Computed properties of Hg7Se6Te (R3m)

Hg7Se6Te was derived from Cd7Se6Te (R3m; itself made from CdSe by substitution) by replacing Cd by Zn, then replacing Zn by Hg.

How was it computed?
We optimised the atoms and lattice with plane-wave r2SCAN in VASP, keeping the symmetry. For comparison we relaxed it with PBEsol (VASP) and the machine-learned potential SevenNet-l3i5.

Computing times, on virtual CPUs of a shared AMD EPYC server
Method | k-points | One run
r2SCAN (VASP) | 6×6×6 | 8.5 min on 16 CPUs
PBEsol (VASP) | 6×6×6 | 2.6 min on 6 CPUs
MS2 (VASP) | 6×6×6 | 51 min on 8 CPUs
mBEEF (VASP) | 6×6×6 | 9.5 min on 8 CPUs
HSE06 (VASP) | 4×4×4 | 71 min on 16 CPUs
SevenNet-l3i5 | n/a | under 1 s on 1 CPU
One run is the wall time to compute the 14-atom cell from scratch, at fixed geometry with those k-points, plus any analysis of its bands, orbitals and charges, which differs between methods.

Where are the atoms?
The crystal is trigonal (R3m). Its primitive cell in extended XYZ format, in Å:
14
Lattice="2.2094 3.8268 0 -2.2094 3.8268 0 0 -2.5512 25.2576" pbc="T T T"
Se 0 0 24.506
Se 0 5.102 16.993
Se 0 0 13.445
Se 0 2.551 9.898
Se 0 5.102 6.35
Se 0 0 2.8
Hg 0 0 0.123
Hg 0 0 21.85
Hg 0 2.551 17.87
Hg 0 5.102 14.301
Hg 0 0 10.758
Hg 0 2.551 7.214
Hg 0 5.102 3.67
Te 0 2.551 20.712

What does the calculation predict?
Formation energy (eV/atom): r2SCAN gives −0.226, PBEsol gives −0.184, SevenNet-l3i5 gives −0.201
Volume per atom (Å³): r2SCAN gives 30.51, PBEsol gives 29.80, SevenNet-l3i5 gives 31.75
Bulk modulus (GPa): SevenNet-l3i5 gives 41

It has no band gap in r2SCAN.

What is known of its stability?
At 0 K, SevenNet-l3i5 finds no imaginary vibration in a supercell of 56 atoms.